Relaxed structures: PbSn4Se5

In PbSn4Se5, every Sn atom was replaced by Zn or Ge. Each began in the structure of PbSn4Se5, and the atoms and the lattice relaxed within its symmetry.

PbZn4Se5 (I4/mmm), held on the lattice of PbSn4Se5, relaxed in PBEsol (VASP):
{"group": "I4/mmm", "cell": {"a": 4.226, "c": 29.948}, "sites": [["Pb", "2a", 0, 0, 0], ["Se", "2b", 0, 0, 0.5], ["Se", "4e", 0, 0, 0.1212], ["Se", "4e", 0, 0, 0.2892], ["Zn", "4e", 0, 0, 0.2044], ["Zn", "4e", 0, 0, 0.3714]]}
